Relaxed structures: WCr4Al

In WCr4Al, one Cr atom in 16 was replaced by Mn, Co or Sb. All runs used one cell of 24 atoms, in which the atoms and the lattice relaxed.

Mn substituting for Cr in WCr4Al (F-43m), 1 in 16, relaxed in r2SCAN:
{"group": "R3m", "cell": {"a": 9.49, "c": 11.635}, "sites": [["Al", "3a", 0, 0, 0.7497], ["Al", "9b", 0.1668, 0.3335, 0.0833], ["Cr", "9b", 0.0004, 0.5002, 0.3751], ["Cr", "9b", 0.0832, 0.1664, 0.5414], ["Cr", "9b", 0.1662, 0.0831, 0.2083], ["Cr", "18c", 0.0002, 0.2505, 0.875], ["Mn", "3a", 0, 0, 0.3759], ["W", "3a", 0, 0, 0.0004], ["W", "9b", 0.0011, 0.5005, 0]]}

Mn substituting for Cr in WCr4Al (F-43m), 1 in 16, relaxed in PBEsol:
{"group": "R3m", "cell": {"a": 9.448, "c": 11.588}, "sites": [["Al", "3a", 0, 0, 0.7498], ["Al", "9b", 0.1668, 0.3337, 0.0832], ["Cr", "9b", 0.0004, 0.5002, 0.3752], ["Cr", "9b", 0.083, 0.1661, 0.5415], ["Cr", "9b", 0.1664, 0.0832, 0.2081], ["Cr", "18c", 0.0005, 0.2506, 0.8749], ["Mn", "3a", 0, 0, 0.3762], ["W", "3a", 0, 0, 0.0002], ["W", "9b", 0.001, 0.5005, 0]]}

Co substituting for Cr in WCr4Al (F-43m), 1 in 16, relaxed in r2SCAN:
{"group": "R3m", "cell": {"a": 9.46, "c": 11.689}, "sites": [["Al", "3a", 0, 0, 0.7503], ["Al", "9b", 0.1674, 0.3349, 0.0827], ["Co", "3a", 0, 0, 0.378], ["Cr", "9b", 0.0006, 0.5003, 0.3753], ["Cr", "9b", 0.0834, 0.1669, 0.5429], ["Cr", "9b", 0.1653, 0.0826, 0.2066], ["Cr", "18c", 0.0008, 0.2512, 0.875], ["W", "3a", 0, 0, 0.0004], ["W", "9b", 0.0007, 0.5003, 0.9996]]}

Co substituting for Cr in WCr4Al (F-43m), 1 in 16, relaxed in PBEsol:
{"group": "R3m", "cell": {"a": 9.42, "c": 11.643}, "sites": [["Al", "3a", 0, 0, 0.7506], ["Al", "9b", 0.1676, 0.3351, 0.0827], ["Co", "3a", 0, 0, 0.3779], ["Cr", "9b", 0.0004, 0.5002, 0.3754], ["Cr", "9b", 0.0832, 0.1665, 0.543], ["Cr", "9b", 0.1652, 0.0826, 0.2065], ["Cr", "18c", 0.0012, 0.2515, 0.875], ["W", "3a", 0, 0, 0.0001], ["W", "9b", 0.0004, 0.5002, 0.9996]]}

Sb substituting for Cr in WCr4Al (F-43m), 1 in 16, relaxed in r2SCAN:
{"group": "R3m", "cell": {"a": 9.588, "c": 11.833}, "sites": [["Al", "3a", 0, 0, 0.7524], ["Al", "9b", 0.0114, 0.5057, 0.7502], ["Cr", "9b", 0.0879, 0.1757, 0.5504], ["Cr", "9b", 0.1669, 0.3338, 0.7094], ["Cr", "9b", 0.1706, 0.0853, 0.2003], ["Cr", "18c", 0.0017, 0.2503, 0.8748], ["Sb", "3a", 0, 0, 0.3775], ["W", "3a", 0, 0, 0.9957], ["W", "9b", 0.17, 0.3399, 0.3315]]}

Sb substituting for Cr in WCr4Al (F-43m), 1 in 16, relaxed in PBEsol:
{"group": "R3m", "cell": {"a": 9.55, "c": 11.778}, "sites": [["Al", "3a", 0, 0, 0.7524], ["Al", "9b", 0.0117, 0.5058, 0.7503], ["Cr", "9b", 0.0877, 0.1754, 0.5505], ["Cr", "9b", 0.1669, 0.3339, 0.7095], ["Cr", "9b", 0.1706, 0.0853, 0.2001], ["Cr", "18c", 0.0019, 0.2502, 0.8748], ["Sb", "3a", 0, 0, 0.3774], ["W", "3a", 0, 0, 0.9959], ["W", "9b", 0.17, 0.34, 0.3314]]}
